Al3PAs2 (Immm)

Al3PAs2 was modelled from In3PAs2 (Immm; itself made from InAs by substitution) by replacing In by Al.

How was it computed?
Our DFT code relaxed the cell in r2SCAN, with our DFT code's soft PAW datasets, plane waves to 500 eV, Gaussian smearing of 0.1 eV. A copy was also relaxed with the machine-learned potential MACE-MPA-0 and rVV10 (our DFT code).

Computing times, on virtual CPUs of a shared AMD EPYC server
Method | k-points | One run
r2SCAN (our DFT code) | 10×10×10 | 61 s on 1 CPU
r2SCAN (VASP) | 10×10×10 | not given
rVV10 (our DFT code) | 10×10×10 | 28 s on 1 CPU
r2SCAN-L (VASP) | 10×10×10 | not given
r2SCAN+D4 (our DFT code) | 10×10×10 | 38 s on 1 CPU
HSE06 (our DFT code) | 8×8×8 | 54 s on 4 CPUs
MACE-MPA-0 | n/a | under 1 s on 1 CPU
One run is the wall time to compute the 6-atom cell from scratch, at fixed geometry with those k-points, plus any analysis of its bands, orbitals and charges, which differs between methods.

The formation energy's elemental references include orthorhombic P. The density of states is a broadened average over interpolated bands, and can be 20% or more from the value at the Fermi level itself.

What does the calculation predict?
Method | Formation energy (eV/atom) | Volume per atom (Å³) | Bulk modulus (GPa) | Density of states at E_F (states/eV per atom)
r2SCAN | −0.301 | 17.46 | n/a | 0.32
MACE-MPA-0 | −0.260 | 17.60 | 90 | n/a
rVV10 | −0.201 | 18.36 | n/a | 0.41

It has no band gap in r2SCAN. It has none in HSE06 either. RPA@r2SCAN in the program VASP has no result, as it didn't converge within the allowed steps.

What is known of its stability?
At 0 K, MACE-MPA-0 finds no imaginary vibration in a supercell of 48 atoms.

Where are the atoms?
The crystal is orthorhombic (Immm). Its primitive cell in fractional coordinates:
a, b, c = 3.653, 5.189, 6.372 Å; α, β, γ = 114.03°, 106.66°, 90°
P 0.5 0.5 0
As 0.8316 0.8316 0.6632
As 0.1684 0.1684 0.3368
Al 0.8431 0.3431 0.6862
Al 0.1569 0.6569 0.3138
Al 0.5 0 0